Computed properties of MnFe5Ni2 (I4/mmm)

This crystal was built from MnFe5Co2 (I4/mmm; itself made from Fe5Co3 by substitution) by replacing Co by Ni.

PBEsol: plane-wave DFT (VASP), gave the structure
LAK: meta-GGA DFT (VASP), at the PBEsol geometry

Computing times, on virtual CPUs of a shared Intel Xeon server
Method | k-points | One run
PBEsol (VASP) | 9×9×9 | not given
LAK (VASP) | 9×9×9 | not given
PBEsol+DMFT (w2dynamics) | 10×10×10 | 13 min on 16 CPUs
One run is the wall time to compute the 8-atom cell from scratch, at fixed geometry with those k-points, plus any analysis of its bands, orbitals and charges, which differs between methods. DMFT's k-points and times are for primitive cells, which can have fewer atoms, and one run covers its bands and all the iterations of its loop.

The formation energy's elemental references include antiferromagnetic fcc Mn. The anisotropy is the energy with the spins across an axis, as a mean over such directions, less that with them along it. Here that axis is the crystal's main axis of symmetry. It is the spin-orbit part alone, with no dipolar or shape energy, for a perfectly ordered crystal at 0 K, from the magnetic force theorem on a finer k-mesh than the one listed (in the first method, 16×16×16). In tests on 17 metals, PBEsol gave the measured sign for 16, but came within a factor of two for only 10. Bulk MnFe5Ni2 was computed with parallel spins. At its relaxed geometry under PBEsol, one antiparallel start ends about 160 meV per magnetic atom higher, and no other order was tried.

The crystal is tetragonal (I4/mmm). Its primitive cell in extended XYZ format, in Å:
8
Lattice="-2.7631 2.7631 2.888 2.7631 -2.7631 2.888 2.7631 2.7631 -2.888" pbc="T T T"
Mn 0 0 2.888
Fe 0 0 0
Fe 1.382 1.382 -1.444
Fe 1.382 -1.382 1.444
Fe -1.382 1.382 1.444
Fe 1.382 1.382 1.444
Ni 2.763 0 0
Ni 0 2.763 0

Method | Formation energy (eV/atom) | Spin moment per atom (μB) | Volume per atom (Å³) | Magnetocrystalline anisotropy (positive for an easy axis), in meV/atom
PBEsol | 0.104 | 1.95 | 11.02 | −0.080
LAK | n/a | 2.33 | n/a | n/a

It has no band gap in PBEsol, and the states at the Fermi level are mainly Fe d and Ni d. The machine-learned potential PET-OMat-S has no result, as it relaxes the crystal to another structure. Dynamical mean-field theory (PBEsol+DMFT in w2dynamics; U = 6.6 eV and J = 0.82 eV on Fe d; U = 6 eV and J = 0.76 eV on Mn d; U = 8.5 eV and J = 0.93 eV on Ni d) describes the paramagnet at 600 K. Such results depend on U and J. The paramagnet is a bad metal, in which d electrons of Mn and Fe scatter too strongly to form quasiparticles, so it has no mass enhancement. It has unscreened d moments of up to 2.2 μB.

In PBEsol it is unstable against its elements.